Relaxed structures: TaW

One point defect at a time was put into TaW: W vacancy (site 3 of 4); W vacancy (site 4 of 4); N interstitial. The perfect cell has 32 atoms. Its lattice was held, and the atoms relaxed.

TaW (P-1), relaxed in r2SCAN:
{"group": "P-1", "cell": {"a": 5.353, "b": 5.598, "c": 9.534, "alpha": 72.95, "beta": 87.17, "gamma": 80.16}, "sites": [["Ta", "2i", 0.1188, 0.3795, 0.3725], ["Ta", "2i", 0.1293, 0.126, 0.8759], ["Ta", "2i", 0.1339, 0.8765, 0.3716], ["Ta", "2i", 0.3748, 0.8736, 0.6311], ["W", "2i", 0.1234, 0.6238, 0.8799], ["W", "2i", 0.3723, 0.1291, 0.122], ["W", "2i", 0.3792, 0.3767, 0.6255], ["W", "2i", 0.3797, 0.6268, 0.122]]}

TaW (P-1), relaxed in PBEsol:
{"group": "P-1", "cell": {"a": 5.325, "b": 5.563, "c": 9.48, "alpha": 72.94, "beta": 87.14, "gamma": 80.14}, "sites": [["Ta", "2i", 0.1203, 0.379, 0.3726], ["Ta", "2i", 0.1289, 0.1258, 0.876], ["Ta", "2i", 0.1323, 0.8761, 0.3718], ["Ta", "2i", 0.3748, 0.8732, 0.6304], ["W", "2i", 0.1238, 0.6235, 0.8795], ["W", "2i", 0.3727, 0.1287, 0.1222], ["W", "2i", 0.3789, 0.3763, 0.6257], ["W", "2i", 0.3792, 0.6264, 0.1221]]}

A neutral W vacancy (site 3 of 4) in TaW (P-1), 32-atom cell, relaxed in r2SCAN:
31
Lattice="-4.3779 5.5301 -0.0036 -6.3273 -5.4945 -0.0118 -0.5075 -2.7634 9.1129" pbc="T T T"
W -6.558 -3.088 1.085
W -8.97 -1.694 1.109
W -3.63 -1.706 1.105
Ta -6.1 -0.342 1.116
Ta -0.748 -0.345 1.137
W -8.53 1.082 1.093
W -3.172 1.057 1.1
W -5.585 2.416 1.079
Ta -7.059 1.717 3.321
Ta -5.544 -5.147 3.383
Ta -8.046 -3.789 3.351
W -7.57 -1.033 3.42
W -2.23 -1.046 3.411
Ta -4.587 0.368 3.363
Ta -4.184 3.125 3.413
Ta -5.106 -2.356 3.456
Ta -7.013 -5.854 5.711
Ta -4.134 -4.38 5.742
Ta -6.687 -3.104 5.716
W -9.003 -1.692 5.683
Ta -6.025 -0.362 5.716
Ta -5.767 2.48 5.737
Ta -3.212 0.931 5.76
Ta -5.051 -2.365 7.899
W -5.609 -5.141 8.004
W -8.04 -3.791 7.986
W -2.682 -3.808 8.021
Ta -10.457 -2.384 7.953
W -7.577 -1.02 7.975
W -2.242 -1.043 7.991
W -4.642 0.377 8.03

A neutral W vacancy (site 3 of 4) in TaW (P-1), 32-atom cell, relaxed in PBEsol:
31
Lattice="-4.3546 5.495 -0.0037 -6.2952 -5.4609 -0.0139 -0.5032 -2.7448 9.0607" pbc="T T T"
W -6.526 -3.066 1.081
W -8.927 -1.686 1.101
W -3.613 -1.697 1.1
Ta -6.066 -0.338 1.106
Ta -0.742 -0.344 1.131
W -3.154 1.048 1.094
W -8.485 1.073 1.089
W -5.558 2.403 1.077
Ta -8.003 -3.76 3.336
Ta -4.57 0.366 3.347
Ta -7.022 1.708 3.312
Ta -5.525 -5.119 3.364
Ta -5.073 -2.345 3.433
W -7.528 -1.025 3.397
W -2.217 -1.038 3.392
Ta -4.153 3.104 3.394
Ta -6.985 -5.816 5.675
Ta -4.113 -4.366 5.703
Ta -6.642 -3.082 5.679
W -8.957 -1.685 5.651
Ta -6.001 -0.356 5.68
Ta -3.195 0.93 5.718
Ta -5.724 2.463 5.699
W -7.998 -3.765 7.936
Ta -10.405 -2.368 7.906
Ta -5.026 -2.351 7.852
W -7.534 -1.012 7.928
W -2.223 -1.033 7.944
W -5.578 -5.11 7.952
W -2.666 -3.783 7.972
W -4.616 0.374 7.978

A neutral W vacancy (site 4 of 4) in TaW (P-1), 32-atom cell, relaxed in r2SCAN:
31
Lattice="-4.3779 5.5301 -0.0036 -6.3273 -5.4945 -0.0118 -0.5075 -2.7634 9.1129" pbc="T T T"
W -6.579 -3.102 1.075
W -8.984 -1.685 1.096
Ta -6.062 -0.356 1.118
Ta -0.781 -0.362 1.137
W -8.544 1.11 1.092
W -3.183 1.054 1.114
W -5.611 2.413 1.075
Ta -8.034 -3.769 3.349
Ta -5.106 -2.366 3.316
Ta -7.055 1.719 3.335
Ta -5.559 -5.148 3.371
W -7.564 -1.026 3.384
W -2.243 -1.047 3.419
Ta -4.575 0.375 3.376
Ta -4.183 3.136 3.38
Ta -7.038 -5.859 5.718
Ta -6.626 -3.085 5.725
W -8.993 -1.68 5.686
W -3.639 -1.711 5.688
Ta -6.062 -0.352 5.706
Ta -5.66 2.432 5.72
Ta -4.154 -4.459 5.757
Ta -3.169 1.048 5.753
W -5.61 -5.143 8.045
W -8.028 -3.786 8.004
W -2.691 -3.824 8.021
Ta -10.459 -2.375 7.976
Ta -5.092 -2.391 7.974
W -7.589 -1.012 8.012
W -2.242 -1.047 8.005
W -4.659 0.364 8.026

A neutral W vacancy (site 4 of 4) in TaW (P-1), 32-atom cell, relaxed in PBEsol:
31
Lattice="-4.3546 5.495 -0.0037 -6.2952 -5.4609 -0.0139 -0.5032 -2.7448 9.0607" pbc="T T T"
W -6.546 -3.081 1.073
W -8.939 -1.678 1.089
Ta -6.03 -0.351 1.11
Ta -0.774 -0.358 1.128
W -3.166 1.046 1.109
W -8.496 1.099 1.089
W -5.582 2.402 1.073
Ta -7.991 -3.744 3.333
Ta -5.075 -2.352 3.301
Ta -7.017 1.713 3.321
Ta -5.539 -5.118 3.353
W -7.523 -1.018 3.364
W -2.226 -1.038 3.39
Ta -4.556 0.37 3.356
Ta -4.153 3.114 3.36
Ta -7.008 -5.82 5.682
Ta -4.132 -4.434 5.716
Ta -6.584 -3.066 5.689
W -8.946 -1.671 5.655
W -3.621 -1.701 5.655
Ta -6.034 -0.348 5.671
Ta -3.153 1.038 5.714
Ta -5.622 2.419 5.686
Ta -10.405 -2.36 7.93
Ta -5.069 -2.376 7.928
W -5.577 -5.114 7.995
W -7.987 -3.76 7.955
W -2.679 -3.797 7.972
W -7.546 -1.006 7.963
W -2.226 -1.039 7.958
W -4.633 0.36 7.975

A neutral N interstitial in TaW (P-1), 32-atom cell, relaxed in r2SCAN:
{"group": "P-1", "cell": {"a": 7.053, "b": 8.38, "c": 9.536, "alpha": 76.77, "beta": 78.77, "gamma": 87.4}, "sites": [["N", "1a", 0, 0, 0], ["Ta", "2i", 0.0623, 0.1818, 0.1227], ["Ta", "2i", 0.1756, 0.8153, 0.1281], ["Ta", "2i", 0.1886, 0.3206, 0.6184], ["Ta", "2i", 0.2294, 0.0711, 0.8475], ["Ta", "2i", 0.3051, 0.442, 0.1278], ["Ta", "2i", 0.3113, 0.185, 0.3735], ["Ta", "2i", 0.3177, 0.6907, 0.8686], ["Ta", "2i", 0.441, 0.3202, 0.8713], ["W", "2i", 0.0552, 0.9358, 0.3808], ["W", "2i", 0.0643, 0.4433, 0.8728], ["W", "2i", 0.0649, 0.6858, 0.623], ["W", "2i", 0.1871, 0.5616, 0.3775], ["W", "2i", 0.3138, 0.9359, 0.6173], ["W", "2i", 0.4273, 0.8117, 0.3797], ["W", "2i", 0.43, 0.0628, 0.1242], ["W", "2i", 0.4408, 0.5639, 0.6205]]}

A neutral N interstitial in TaW (P-1), 32-atom cell, relaxed in PBEsol:
{"group": "P-1", "cell": {"a": 7.011, "b": 8.334, "c": 9.481, "alpha": 76.81, "beta": 78.79, "gamma": 87.45}, "sites": [["N", "1a", 0, 0, 0], ["Ta", "2i", 0.0615, 0.182, 0.1229], ["Ta", "2i", 0.176, 0.8157, 0.1275], ["Ta", "2i", 0.1888, 0.3204, 0.6183], ["Ta", "2i", 0.2295, 0.0718, 0.8474], ["Ta", "2i", 0.3056, 0.4413, 0.1276], ["Ta", "2i", 0.3111, 0.1853, 0.3736], ["Ta", "2i", 0.3174, 0.6905, 0.8691], ["Ta", "2i", 0.4417, 0.3201, 0.8715], ["W", "2i", 0.0555, 0.9358, 0.3805], ["W", "2i", 0.0645, 0.4432, 0.8726], ["W", "2i", 0.065, 0.6861, 0.623], ["W", "2i", 0.1867, 0.5615, 0.3773], ["W", "2i", 0.3142, 0.9357, 0.6172], ["W", "2i", 0.4272, 0.8115, 0.3795], ["W", "2i", 0.4299, 0.0632, 0.1243], ["W", "2i", 0.4404, 0.5638, 0.6209]]}
